Relaxed structures: ScSbSeTe2

Sheets with different numbers of (0001) layers were taken from layered ScSbSeTe2, stacked as in the bulk. Each sheet stands free in vacuum, and its atoms and in-plane lattice relaxed.

ScSbSeTe2 (R3m), relaxed in r2SCAN+D3(BJ) (our DFT code):
{"group": "R3m", "cell": {"a": 4.115, "c": 29.888}, "sites": [["Sb", "3a", 0, 0, 0.4016], ["Sc", "3a", 0, 0, 0.6017], ["Se", "3a", 0, 0, 0.7832], ["Te", "3a", 0, 0, 0.2166], ["Te", "3a", 0, 0, 0.9969]]}

ScSbSeTe2 (R3m), relaxed in rVV10 (our DFT code):
{"group": "R3m", "cell": {"a": 4.188, "c": 29.932}, "sites": [["Sb", "3a", 0, 0, 0.403], ["Sc", "3a", 0, 0, 0.6006], ["Se", "3a", 0, 0, 0.7856], ["Te", "3a", 0, 0, 0.2152], ["Te", "3a", 0, 0, 0.9956]]}

ScSbSeTe2 (R3m), relaxed in LDA (CP2K):
{"group": "R3m", "cell": {"a": 4.059, "c": 29.119}, "sites": [["Sb", "3a", 0, 0, 0.4028], ["Sc", "3a", 0, 0, 0.6007], ["Se", "3a", 0, 0, 0.7866], ["Te", "3a", 0, 0, 0.2141], ["Te", "3a", 0, 0, 0.9957]]}

A sheet of ScSbSeTe2 (R3m), 1 layer, relaxed in r2SCAN+D3(BJ) (our DFT code):
5
Lattice="4.1198 0 0 -2.0599 3.5678 0 0 0 20.0976" pbc="T T F"
Te 2.06 1.189 6.556
Sc 0 2.379 8.08
Te 0 0 9.969
Sb 2.06 1.189 12.064
Se 0 2.379 13.514

A sheet of ScSbSeTe2 (R3m), 1 layer, relaxed in rVV10 (our DFT code):
5
Lattice="4.1835 0 0 -2.0918 3.623 0 0 0 20.0976" pbc="T T F"
Te 2.092 1.208 6.513
Sc 0 2.415 8.041
Te 0 0 9.938
Sb 2.092 1.208 12.104
Se 0 2.415 13.587

A sheet of ScSbSeTe2 (R3m), 1 layer, relaxed in LDA (CP2K):
5
Lattice="4.0595 0 0 -2.0298 3.5156 0 0 0 20.0976" pbc="T T F"
Te 2.03 1.172 6.593
Sc 0 2.344 8.104
Te 0 0 9.944
Sb 2.03 1.172 12.038
Se 0 2.344 13.504

A sheet of ScSbSeTe2 (R3m), 2 layers, relaxed in r2SCAN+D3(BJ) (our DFT code):
10
Lattice="4.1195 0 0 -2.0597 3.5676 0 0 0 30.0759" pbc="T T F"
Te 2.06 1.189 6.529
Sc 0 2.378 8.054
Te 0 0 9.942
Sb 2.06 1.189 12.034
Se 0 2.378 13.484
Te 0 0 16.565
Sc 2.06 1.189 18.092
Te 0 2.378 19.97
Sb 0 0 22.069
Se 2.06 1.189 23.518

A sheet of ScSbSeTe2 (R3m), 2 layers, relaxed in rVV10 (our DFT code):
10
Lattice="4.1871 0 0 -2.0936 3.6262 0 0 0 30.0759" pbc="T T F"
Te 2.094 1.209 6.485
Sc 0 2.417 8.011
Te 0 0 9.907
Sb 2.094 1.209 12.072
Se 0 2.417 13.558
Te 0 0 16.521
Sc 2.094 1.209 18.06
Te 0 2.417 19.939
Sb 0 0 22.112
Se 2.094 1.209 23.59

A sheet of ScSbSeTe2 (R3m), 2 layers, relaxed in LDA (CP2K):
10
Lattice="4.0616 0 0 -2.0308 3.5175 0 0 0 30.0759" pbc="T T F"
Te 2.031 1.172 6.7
Sc 0 2.345 8.21
Te 0 0 10.049
Sb 2.031 1.172 12.146
Se 0 2.345 13.621
Te 0 0 16.455
Sc 2.031 1.172 17.983
Te 0 2.345 19.808
Sb 0 0 21.91
Se 2.031 1.172 23.371

A sheet of ScSbSeTe2 (R3m), 3 layers, relaxed in r2SCAN+D3(BJ) (our DFT code):
15
Lattice="4.118 0 0 -2.059 3.5663 0 0 0 40.0543" pbc="T T F"
Te 2.059 1.189 6.499
Sc 0 2.378 8.031
Te 0 0 9.911
Sb 2.059 1.189 12.016
Se 0 2.378 13.464
Te 0 0 16.538
Sc 2.059 1.189 18.07
Te 0 2.378 19.941
Sb 0 0 22.045
Se 2.059 1.189 23.492
Te 0 2.378 26.563
Sc 0 0 28.095
Te 2.059 1.189 29.967
Sb 0 2.378 32.071
Se 0 0 33.517

A sheet of ScSbSeTe2 (R3m), 3 layers, relaxed in rVV10 (our DFT code):
15
Lattice="4.1869 0 0 -2.0934 3.6259 0 0 0 40.0543" pbc="T T F"
Te 2.093 1.209 6.45
Sc 0 2.417 7.987
Te 0 0 9.868
Sb 2.093 1.209 12.058
Se 0 2.417 13.541
Te 0 0 16.49
Sc 2.093 1.209 18.035
Te 0 2.417 19.904
Sb 0 0 22.09
Se 2.093 1.209 23.571
Te 0 2.417 26.52
Sc 0 0 28.066
Te 2.093 1.209 29.935
Sb 0 2.417 32.117
Se 0 0 33.589

A sheet of ScSbSeTe2 (R3m), 3 layers, relaxed in LDA (CP2K):
15
Lattice="4.0607 0 0 -2.0304 3.5167 0 0 0 40.0543" pbc="T T F"
Te 2.03 1.172 6.803
Sc 0 2.344 8.323
Te 0 0 10.15
Sb 2.03 1.172 12.269
Se 0 2.344 13.742
Te 0 0 16.559
Sc 2.03 1.172 18.093
Te 0 2.344 19.909
Sb 0 0 22.028
Se 2.03 1.172 23.498
Te 0 2.344 26.317
Sc 0 0 27.851
Te 2.03 1.172 29.668
Sb 0 2.344 31.778
Se 0 0 33.234
